Relaxed structures: Bi4Se3

The amount of Ag in Bi4Se3 was varied, by putting it in place of one Bi atom (6-fold site) in cells of 28 and 7 atoms. In each cell the atoms and the lattice relaxed.

Bi4Se3 (R-3m), relaxed in BEEF-vdW (VASP):
{"group": "R-3m", "cell": {"a": 4.36, "c": 41.858}, "sites": [["Bi", "6c", 0, 0, 0.1459], ["Bi", "6c", 0, 0, 0.2881], ["Se", "3a", 0, 0, 0], ["Se", "6c", 0, 0, 0.4148]]}

Bi4Se3 (R-3m), relaxed in optB88-vdW (Quantum ESPRESSO):
{"group": "R-3m", "cell": {"a": 4.326, "c": 40.433}, "sites": [["Bi", "6c", 0, 0, 0.1453], ["Bi", "6c", 0, 0, 0.2872], ["Se", "3a", 0, 0, 0], ["Se", "6c", 0, 0, 0.417]]}

Ag substituting for Bi (6-fold site) in Bi4Se3 (R-3m), 6.25% Ag, relaxed in r2SCAN+D3(BJ) (our DFT code):
{"group": "R3m", "cell": {"a": 8.418, "c": 40.901}, "sites": [["Ag", "3a", 0, 0, 0.2826], ["Bi", "3a", 0, 0, 0.1449], ["Bi", "3a", 0, 0, 0.7085], ["Bi", "3a", 0, 0, 0.8578], ["Bi", "9b", 0.0031, 0.5015, 0.8554], ["Bi", "9b", 0.1681, 0.3362, 0.0451], ["Bi", "9b", 0.1687, 0.3374, 0.6203], ["Bi", "9b", 0.1688, 0.3376, 0.4801], ["Se", "3a", 0, 0, 0.0004], ["Se", "3a", 0, 0, 0.4173], ["Se", "3a", 0, 0, 0.5831], ["Se", "9b", 0, 0.5, 0.4158], ["Se", "9b", 0.0008, 0.5004, 0.5851], ["Se", "9b", 0.0053, 0.5026, 0]]}

Ag substituting for Bi (6-fold site) in Bi4Se3 (R-3m), 6.25% Ag, relaxed in rVV10 (our DFT code):
{"group": "R3m", "cell": {"a": 8.583, "c": 40.959}, "sites": [["Ag", "3a", 0, 0, 0.2841], ["Bi", "3a", 0, 0, 0.1437], ["Bi", "3a", 0, 0, 0.7091], ["Bi", "3a", 0, 0, 0.8585], ["Bi", "9b", 0.003, 0.5015, 0.8563], ["Bi", "9b", 0.1681, 0.3361, 0.0456], ["Bi", "9b", 0.1682, 0.3365, 0.6198], ["Bi", "9b", 0.1686, 0.3372, 0.4791], ["Se", "3a", 0, 0, 0.0005], ["Se", "3a", 0, 0, 0.4188], ["Se", "3a", 0, 0, 0.5817], ["Se", "9b", 0.0016, 0.5008, 0.4172], ["Se", "9b", 0.0075, 0.5038, 0.9995], ["Se", "9b", 0.1677, 0.3353, 0.917]]}

Ag substituting for Bi (6-fold site) in Bi4Se3 (R-3m), 6.25% Ag, relaxed in BEEF-vdW (VASP):
{"group": "R3m", "cell": {"a": 8.631, "c": 42.03}, "sites": [["Ag", "3a", 0, 0, 0.7736], ["Bi", "3a", 0, 0, 0.208], ["Bi", "3a", 0, 0, 0.357], ["Bi", "3a", 0, 0, 0.645], ["Bi", "9b", 0.0023, 0.5012, 0.3549], ["Bi", "9b", 0.1668, 0.3336, 0.5457], ["Bi", "9b", 0.1682, 0.3363, 0.1214], ["Bi", "9b", 0.1685, 0.337, 0.9801], ["Se", "3a", 0, 0, 0.0845], ["Se", "3a", 0, 0, 0.5009], ["Se", "3a", 0, 0, 0.9167], ["Se", "9b", 0.0099, 0.5049, 0.0857], ["Se", "9b", 0.1688, 0.3376, 0.8346], ["Se", "9b", 0.1694, 0.3388, 0.2489]]}

Ag substituting for Bi (6-fold site) in Bi4Se3 (R-3m), 6.25% Ag, relaxed in r2SCAN+D4+SOC (our DFT code):
{"group": "R3m", "cell": {"a": 8.441, "c": 40.819}, "sites": [["Ag", "3a", 0, 0, 0.2148], ["Bi", "3a", 0, 0, 0.3562], ["Bi", "3a", 0, 0, 0.6415], ["Bi", "3a", 0, 0, 0.7917], ["Bi", "9b", 0.0028, 0.5014, 0.3544], ["Bi", "9b", 0.003, 0.5015, 0.7884], ["Bi", "9b", 0.0041, 0.5021, 0.2132], ["Bi", "9b", 0.1684, 0.3368, 0.9769], ["Se", "3a", 0, 0, 0.0824], ["Se", "3a", 0, 0, 0.4998], ["Se", "3a", 0, 0, 0.9174], ["Se", "9b", 0.0026, 0.5013, 0.9152], ["Se", "9b", 0.1675, 0.335, 0.417], ["Se", "9b", 0.1709, 0.3419, 0.8337]]}

Ag substituting for Bi (6-fold site) in Bi4Se3 (R-3m), 6.25% Ag, relaxed in LDA (CP2K):
{"group": "R3m", "cell": {"a": 8.344, "c": 39.448}, "sites": [["Ag", "3a", 0, 0, 0.2142], ["Bi", "3a", 0, 0, 0.3563], ["Bi", "3a", 0, 0, 0.641], ["Bi", "3a", 0, 0, 0.7912], ["Bi", "9b", 0.0026, 0.5013, 0.2137], ["Bi", "9b", 0.0028, 0.5014, 0.7876], ["Bi", "9b", 0.0046, 0.5023, 0.3539], ["Bi", "9b", 0.1683, 0.3366, 0.9772], ["Se", "3a", 0, 0, 0.08], ["Se", "3a", 0, 0, 0.4995], ["Se", "3a", 0, 0, 0.9194], ["Se", "9b", 0.0074, 0.5037, 0.9168], ["Se", "9b", 0.1689, 0.3378, 0.4154], ["Se", "9b", 0.1734, 0.3468, 0.8348]]}

Ag substituting for Bi (6-fold site) in Bi4Se3 (R-3m), 25% Ag, relaxed in r2SCAN+D3(BJ) (our DFT code):
7
Lattice="-2.0222 3.5025 0 2.0222 3.5025 0 2.0222 -1.1675 -13.2517" pbc="T T T"
Bi 2.022 3.502 -11.699
Se 2.022 1.167 -10.011
Bi 0 2.335 -7.365
Bi 2.022 3.502 -5.229
Se 0 4.67 -3.305
Ag 0 2.335 -1.847
Se 2.022 3.502 -0.299

Ag substituting for Bi (6-fold site) in Bi4Se3 (R-3m), 25% Ag, relaxed in rVV10 (our DFT code):
7
Lattice="-2.0651 3.5769 0 2.0651 3.5769 0 2.0651 -1.1923 -13.3769" pbc="T T T"
Bi 2.065 3.577 -11.771
Se 2.065 1.192 -10.008
Bi 0 2.385 -7.558
Bi 2.065 3.577 -5.308
Se 0 4.769 -3.357
Ag 0 2.385 -1.86
Se 2.065 3.577 -0.268

Ag substituting for Bi (6-fold site) in Bi4Se3 (R-3m), 25% Ag, relaxed in BEEF-vdW (VASP):
7
Lattice="-2.0603 3.5686 0 2.0603 3.5686 0 2.0603 -1.1895 -13.6797" pbc="T T T"
Bi 2.06 3.569 -12.065
Se 2.06 1.19 -10.342
Bi 0 2.379 -7.67
Bi 2.06 3.569 -5.37
Se 0 4.758 -3.459
Ag 0 2.379 -1.873
Se 2.06 3.569 -0.259

Ag substituting for Bi (6-fold site) in Bi4Se3 (R-3m), 25% Ag, relaxed in optB88-vdW (Quantum ESPRESSO):
7
Lattice="-2.0447 3.5416 0 2.0447 3.5416 0 2.0447 -1.1805 -13.3084" pbc="T T T"
Bi 2.045 3.542 -11.718
Se 2.045 1.181 -9.973
Bi 0 2.361 -7.497
Bi 2.045 3.542 -5.276
Se 0 4.722 -3.34
Ag 0 2.361 -1.851
Se 2.045 3.542 -0.272

Ag substituting for Bi (6-fold site) in Bi4Se3 (R-3m), 25% Ag, relaxed in r2SCAN+D4+SOC (our DFT code):
7
Lattice="-2.0529 3.5557 0 2.0529 3.5557 0 2.0529 -1.1852 -13.0027" pbc="T T T"
Bi 2.053 3.556 -11.46
Se 2.053 1.185 -9.758
Bi 0 2.37 -7.293
Bi 2.053 3.556 -5.167
Se 0 4.741 -3.237
Ag 0 2.37 -1.81
Se 2.053 3.556 -0.283

Ag substituting for Bi (6-fold site) in Bi4Se3 (R-3m), 25% Ag, relaxed in HSE06+D3(BJ) (our DFT code):
7
Lattice="-1.9598 3.3945 0 1.9598 3.3945 0 1.9598 -1.1315 -13.2954" pbc="T T T"
Bi 1.96 3.394 -11.702
Se 1.96 1.131 -9.93
Bi 0 2.263 -7.564
Bi 1.96 3.394 -5.241
Se 0 4.526 -3.393
Ag 0 2.263 -1.83
Se 1.96 3.394 -0.227

Ag substituting for Bi (6-fold site) in Bi4Se3 (R-3m), 25% Ag, relaxed in LDA (CP2K):
7
Lattice="-2.0216 3.5015 0 2.0216 3.5015 0 2.0216 -1.1672 -12.687" pbc="T T T"
Bi 2.022 3.502 -11.167
Se 2.022 1.167 -9.459
Bi 0 2.334 -7.14
Bi 2.022 3.501 -5.071
Se 0 4.669 -3.128
Ag 0 2.334 -1.779
Se 2.022 3.502 -0.316
